Triclinic AgScSTe from first principles

This crystal was derived from AgInSTe (I212121; itself made from AgInTe2 by substitution) by rearranging the S and Te atoms into a pattern of space group P1, then replacing In by Sc.

How was it computed?
The geometry is from PBE (VASP, 450 eV cutoff). Single-point runs followed with the hybrid HSE06 (VASP). Values from the machine-learned potential PET-OMat-S follow a separate relaxation.

Computing times, on virtual CPUs of a shared server
Method | k-points | One run
PBE (VASP) | 4×4×3 | 4.9 min on 4 CPUs
HSE06 (VASP) | 2×2×2 | 4.5 min on 16 CPUs
PET-OMat-S | n/a | under 1 s on 1 CPU
One run is the wall time to compute the 16-atom cell from scratch, at fixed geometry with those k-points, plus any analysis of its bands, orbitals and charges, which differs between methods.

Spin-orbit coupling is left out of the properties listed below, though the crystal holds Te. The formation energy's elemental references include the S8 molecule.

Where are the atoms?
The crystal is triclinic (P1). Its primitive cell in extended XYZ format, in Å:
16
Lattice="-3.0052 -3.1096 -6.1912 -3.0064 -3.0853 6.1776 -6.035 6.2183 0.0114" pbc="T T T"
S -7.408 3.02 3.198
S -4.455 0.108 -3.188
S -7.65 3.066 -3.114
S -4.59 3.044 -0.017
Te -4.561 0.044 3.099
Te -1.445 0.073 -0.106
Te -7.56 0.018 0.009
Te -4.436 -3.129 0.1
Ag -5.994 4.46 -1.671
Ag -5.786 -1.41 -1.642
Ag -2.702 -1.601 1.739
Ag -6.242 1.455 -4.61
Sc -9.073 1.563 -1.762
Sc -3.33 1.578 -1.555
Sc -3.052 -1.556 -4.369
Sc -6.064 1.82 1.529

What does the calculation predict?
Property | Method and value
Band gap (eV) | PBE gives 1.19, HSE06 gives 1.93
Formation energy (eV/atom) | PBE gives −0.876, PET-OMat-S gives −0.887
Volume per atom (Å³) | PBE gives 28.90, PET-OMat-S gives 28.90
Bulk modulus (GPa) | PET-OMat-S gives 39

In PBE the gap is indirect; the valence edge is mainly Te p and Ag d; the conduction edge is mainly Sc d.

What is known of its stability?
At 0 K, PET-OMat-S finds no imaginary vibration at the zone centre.